Hexagonal Cs2RbCr2F9 from first principles

The starting structure is that of Cs3Fe2F9 (P63/mmc), with Fe replaced by Cr, and the Cs on one of its sites replaced by Rb.

VASP relaxed the atoms and the lattice in PBE+U, with PBE PAW potentials (F, Cr_pv, Rb_sv, Cs_sv), a 520 eV cutoff, Gaussian smearing of 0.05 eV, U = 3.7 eV on Cr d and 4×4×2 k-points along the computed cell's own vectors. r2SCAN was run once at that geometry, with no U, from the same starting spins. Its potential for Cr has the 3p shell in the core. The spins are collinear and spin–orbit coupling is left out, so no moment has an orbital part. An atom's moment is the part within a sphere round it, so the atoms' moments needn't add up to the cell's. In a test, such moments on V to Ni lay typically 0.2 to 0.4 μB from measured ordered moments. In a test, a search of spin orders like the one below ended with antiparallel spins for three in four known antiferromagnets, and with parallel ones for seven in eight ferromagnets.

Computing times, on virtual CPUs of a shared server
Method | k-points | Work | Runs | Total CPU time
PBE+U (VASP) | 4×4×2 | 1 cell of 28 atoms, relaxed | 6 | 3.7 h
r2SCAN (VASP) | 4×4×2 | 1 cell of 28 atoms, fixed geometry | 1 | 71 min
A total includes any relaxation, mostly from another method's geometry, and further runs for band edges, spin states, other properties or references, whose cells and meshes can differ.

The PBE+U formation energy is against the pure elements, each relaxed by the same method but with no U on Cr. It includes the fitted corrections of Wang et al. (2021) that the Materials Project uses: −0.462 eV for each F and −1.999 eV for each Cr. In a test on known compounds, such values lay typically 0.05 eV per atom from measured enthalpies, and over 0.18 in one case of ten. It doesn't show whether the crystal is stable against other compounds.

The crystal is hexagonal (P63/mmc). Its 28-atom cell in JSON:
{"lattice_angstrom": [[6.2737, 0.0, 0.0], [-3.1369, 5.4332, 0.0], [0.0, 0.0, 15.6058]], "species": ["F", "F", "F", "F", "F", "F", "F", "F", "F", "F", "F", "F", "F", "F", "F", "F", "F", "F", "Cr", "Cr", "Cr", "Cr", "Rb", "Rb", "Cs", "Cs", "Cs", "Cs"], "fractional": [[0.2735, 0.1367, 0.75], [0.1367, 0.2735, 0.25], [0.1367, 0.8633, 0.25], [0.8633, 0.1367, 0.75], [0.8633, 0.7265, 0.75], [0.7265, 0.8633, 0.25], [0.3027, 0.1513, 0.0997], [0.1513, 0.3027, 0.5997], [0.1513, 0.8487, 0.5997], [0.8487, 0.1513, 0.0997], [0.8487, 0.6973, 0.0997], [0.6973, 0.8487, 0.9003], [0.1513, 0.3027, 0.9003], [0.6973, 0.8487, 0.5997], [0.1513, 0.8487, 0.9003], [0.8487, 0.1513, 0.4003], [0.3027, 0.1513, 0.4003], [0.8487, 0.6973, 0.4003], [0.0, 0.0, 0.6604], [0.0, 0.0, 0.1604], [0.0, 0.0, 0.3396], [0.0, 0.0, 0.8396], [0.6667, 0.3333, 0.25], [0.3333, 0.6667, 0.75], [0.6667, 0.3333, 0.9398], [0.3333, 0.6667, 0.4398], [0.3333, 0.6667, 0.0602], [0.6667, 0.3333, 0.5602]]}

Spin moments in μB, in the same order of atoms:
PBE+U: 0.00 0.00 0.00 0.00 0.00 0.00 0.01 0.01 0.01 0.01 0.01 −0.01 −0.01 0.01 −0.01 −0.01 −0.01 −0.01 2.89 2.89 −2.89 −2.89 0.00 0.00 0.00 0.00 0.00 0.00
r2SCAN: 0.00 0.00 0.00 0.00 0.00 0.00 0.02 0.02 0.02 0.02 0.02 −0.02 −0.02 0.02 −0.02 −0.02 −0.02 −0.02 2.84 2.84 −2.84 −2.84 0.00 0.00 0.00 0.00 0.00 0.00

Net spin moment of the 28-atom cell: PBE+U gives 0.00 μB, r2SCAN gives 0.00 μB
Formation energy: PBE+U gives −3.107 eV/atom
Volume: PBE+U gives 19.00 Å³ per atom

In PBE+U the state given has antiparallel spins that cancel, and a gap at the computed k-points. Its spins started with sizes of 4 μB on Cr. The crystal was first relaxed from a start with parallel spins, and two other patterns of signs were then tried at that geometry. The lower lay 6 meV per atom of Cr below the first state, so it was relaxed in its turn and is the one given. The first had parallel spins, with a net moment of 12.00 μB for this cell. So small a difference leaves the true order open. The relaxation kept the symmetry of the atoms and their starting spins. Any distortions of under 0.02 Å were then averaged out.